Relaxed structures: ZrTe2

In ZrTe2, every Zr atom was replaced by Mo or Sn. Each began in the structure of ZrTe2, and the atoms and the lattice relaxed within its symmetry.

ZrTe2 (P63mc), relaxed in r2SCAN+rVV10 (VASP):
{"group": "P6_3mc", "cell": {"a": 3.994, "c": 13.792}, "sites": [["Te", "2a", 0, 0, 0.129], ["Te", "2b", "1/3", "2/3", 0.3718], ["Zr", "2b", "1/3", "2/3", 0]]}

ZrTe2 (P63mc), relaxed in LDA (GPAW):
{"group": "P6_3mc", "cell": {"a": 3.826, "c": 13.299}, "sites": [["Te", "2a", 0, 0, 0.1364], ["Te", "2b", "1/3", "2/3", 0.3646], ["Zr", "2b", "1/3", "2/3", 0.9998]]}

ZrTe2 (P63mc), relaxed in SCAN+rVV10 (VASP):
{"group": "P6_3mc", "cell": {"a": 3.982, "c": 13.844}, "sites": [["Te", "2a", 0, 0, 0.1288], ["Te", "2b", "1/3", "2/3", 0.372], ["Zr", "2b", "1/3", "2/3", 0]]}

MoTe2 (P63mc), unstable to distortion according to a learned potential, relaxed in r2SCAN+rVV10 (VASP):
{"group": "P6_3mc", "cell": {"a": 3.517, "c": 14.231}, "sites": [["Mo", "2b", "1/3", "2/3", 0.0003], ["Te", "2a", 0, 0, 0.1292], ["Te", "2b", "1/3", "2/3", 0.3713]]}

MoTe2 (P63mc), unstable to distortion according to a learned potential, relaxed in rev-vdW-DF2 (VASP):
{"group": "P6_3mc", "cell": {"a": 3.498, "c": 14.107}, "sites": [["Mo", "2b", "1/3", "2/3", 0.0002], ["Te", "2a", 0, 0, 0.1321], ["Te", "2b", "1/3", "2/3", 0.3684]]}

MoTe2 (P63mc), unstable to distortion according to a learned potential, relaxed in LDA (GPAW):
{"group": "P6_3mc", "cell": {"a": 3.421, "c": 13.819}, "sites": [["Mo", "2b", "1/3", "2/3", 0.0002], ["Te", "2a", 0, 0, 0.1334], ["Te", "2b", "1/3", "2/3", 0.3672]]}

MoTe2 (P63mc), unstable to distortion according to a learned potential, relaxed in SCAN+rVV10 (VASP):
{"group": "P6_3mc", "cell": {"a": 3.458, "c": 14.417}, "sites": [["Mo", "2b", "1/3", "2/3", 0.0002], ["Te", "2a", 0, 0, 0.1284], ["Te", "2b", "1/3", "2/3", 0.3722]]}

SnTe2 (P63mc), relaxed in SCAN+rVV10 (VASP) (doubtful: it relaxed to a cell whose proportions differ from the given one's by over 8%):
{"group": "P6_3mc", "cell": {"a": 4.224, "c": 11.909}, "sites": [["Sn", "2b", "1/3", "2/3", 0.9983], ["Te", "2a", 0, 0, 0.1506], ["Te", "2b", "1/3", "2/3", 0.3518]]}

MoTe2 (P63mc), held on the lattice of ZrTe2, relaxed in r2SCAN+rVV10 (VASP):
{"group": "P6_3mc", "cell": {"a": 3.994, "c": 13.792}, "sites": [["Mo", "2b", "1/3", "2/3", 0.0002], ["Te", "2a", 0, 0, 0.1176], ["Te", "2b", "1/3", "2/3", 0.383]]}

MoTe2 (P63mc), held on the lattice of ZrTe2, relaxed in rev-vdW-DF2 (VASP):
{"group": "P6_3mc", "cell": {"a": 3.929, "c": 13.654}, "sites": [["Mo", "2b", "1/3", "2/3", 0.0003], ["Te", "2a", 0, 0, 0.1217], ["Te", "2b", "1/3", "2/3", 0.3788]]}

MoTe2 (P63mc), held on the lattice of ZrTe2, relaxed in LDA (GPAW):
{"group": "P6_3mc", "cell": {"a": 3.827, "c": 13.296}, "sites": [["Mo", "2b", "1/3", "2/3", 0.0003], ["Te", "2a", 0, 0, 0.1241], ["Te", "2b", "1/3", "2/3", 0.3764]]}

MoTe2 (P63mc), held on the lattice of ZrTe2, relaxed in SCAN+rVV10 (VASP):
{"group": "P6_3mc", "cell": {"a": 3.982, "c": 13.842}, "sites": [["Mo", "2b", "1/3", "2/3", 0.0002], ["Te", "2a", 0, 0, 0.1164], ["Te", "2b", "1/3", "2/3", 0.3842]]}
